Computed properties of Cr4Mo (R-3m)

This crystal was modelled from V4Mo (R-3m; itself a constructed crystal) by replacing V by Cr.

Our DFT code relaxed the cell in r2SCAN, with our DFT code's soft PAW datasets, plane waves to 500 eV, Gaussian smearing of 0.1 eV. That geometry also served for RPA@r2SCAN (VASP). A copy was also relaxed with the hybrid HSE06 (our DFT code) and PBEsol (our DFT code).

Computing times, on virtual CPUs of a shared Intel Xeon server
Method | k-points | One run
r2SCAN (our DFT code) | 11×11×11 | 2.9 min on 1 CPU
r2SCAN (VASP) | 11×11×11 | not given
PBEsol (our DFT code) | 11×11×11 | 63 s on 1 CPU
r2SCAN (our DFT code, second run) | 11×11×11 | 96 s on 1 CPU
HSE06 (our DFT code) | 9×9×9 | 89 s on 6 CPUs
RPA@r2SCAN (VASP) | n/a | not given
One run is the wall time to compute the 5-atom cell from scratch, at fixed geometry with those k-points, plus any analysis of its bands, orbitals and charges, which differs between methods. The RPA's time for a cell covers about twenty starts of its program, on the primitive cell and several k-meshes, which count as one run.

The properties listed below are for a state with no moment on Cr. The RPA's numerical error is about 5 meV per atom in a crystal with a clear gap and 15 in one without, or at times three times that, so it doesn't resolve smaller differences. Its formation energies count from magnetic elements whose own energies can be 0.1 to 0.2 eV per atom off. HSE06 tends to make a metal's bands too wide and its moments too large, so a GGA is often nearer to measurement. The density of states is a broadened average over interpolated bands, and can be 20% or more from the value at the Fermi level itself. A review of the runs doubts the formation energy from r2SCAN (our DFT code), r2SCAN (our DFT code, second run) and HSE06 (our DFT code), as the reference from which the result counts may be unsound.

The crystal is trigonal (R-3m). Its primitive cell in extended XYZ format, in Å:
5
Lattice="2.0548 1.1863 4.1899 -2.0548 1.1863 4.1899 0 -2.3726 4.1899" pbc="T T T"
Cr 0 0 2.518
Cr 0 0 10.052
Cr 0 0 5.056
Cr 0 0 7.514
Mo 0 0 0

At 0 K, PBEsol finds no imaginary vibration at the zone centre. In r2SCAN it is unstable against its elements.

Formation energy (eV/atom): r2SCAN gives 0.274, HSE06 gives 0.900, PBEsol gives 0.063, RPA@r2SCAN gives 0.062
Volume per atom (Å³): r2SCAN gives 12.26, HSE06 gives 12.06, PBEsol gives 12.05
Density of states at E_F (states/eV per atom): r2SCAN gives 0.64, HSE06 gives 0.45, PBEsol gives 0.72
Highest phonon at Γ (cm⁻¹): PBEsol gives 306

It has no band gap in r2SCAN, and the states at the Fermi level are mainly Cr d. It has none in HSE06 either.

A sample of this composition has been made, with a cell that fits Im-3m (Baen, 1950).